Computed properties of VGa3 (Pm-3n)

This crystal was built from VGe3 (Pm-3n) by replacing Ge by Ga.

Method
PBEsol: plane-wave DFT (GPAW), gave the structure
SevenNet-l3i5: machine-learned potential, relaxed for itself
r2SCAN+rVV10: meta-GGA DFT (VASP), relaxed for itself
PBE: plane-wave DFT (VASP), at the PBEsol geometry

Computing times, on virtual CPUs of a shared server
Method | k-points | One run
PBEsol (GPAW) | 8×8×8 | 3.3 min on 2 CPUs
PBE (VASP) | 8×8×8 | not given
r2SCAN+rVV10 (VASP) | 8×8×8 | not given
SevenNet-l3i5 | n/a | 1 s on 1 CPU
One run is the wall time to compute the 8-atom cell from scratch, at fixed geometry with those k-points, plus any analysis of its bands, orbitals and charges, which differs between methods.

The density of states is a broadened average over interpolated bands, and can be 20% or more from the value at the Fermi level itself. Bulk VGa3 was computed with parallel spins. At its relaxed geometry under PBEsol, the lower of two antiparallel starts ends about 25 meV per magnetic atom lower, so the moment, gap and stability given are not the ground state's.

Structure
The crystal is cubic (Pm-3n). Its primitive cell in POSCAR format:
VGa3
1.0
5.0048 0 0
0 5.0048 0
0 0 5.0048
V Ga
2 6
Direct
0 0 0
0.5 0.5 0.5
0.25 0 0.5
0.5 0.75 0
0.75 0 0.5
0.5 0.25 0
0 0.5 0.75
0 0.5 0.25

Properties
Property | Method and value
Formation energy (eV/atom) | PBEsol gives 0.044, SevenNet-l3i5 gives 0.019
Spin moment per atom (μB) | PBEsol gives 0.55, r2SCAN+rVV10 gives 0.73, PBE gives 0.34
Volume per atom (Å³) | PBEsol gives 15.67, SevenNet-l3i5 gives 15.88
Density of states at E_F (states/eV per atom) | PBEsol gives 1.04, r2SCAN+rVV10 gives 0.54, PBE gives 1.27

It has no band gap in PBEsol, and the states at the Fermi level are mainly V d. In VASP, PBEsol converged to another spin state.

Stability
At 0 K, SevenNet-l3i5 finds a vibration that is very soft or unstable. In PBEsol it is unstable against its elements.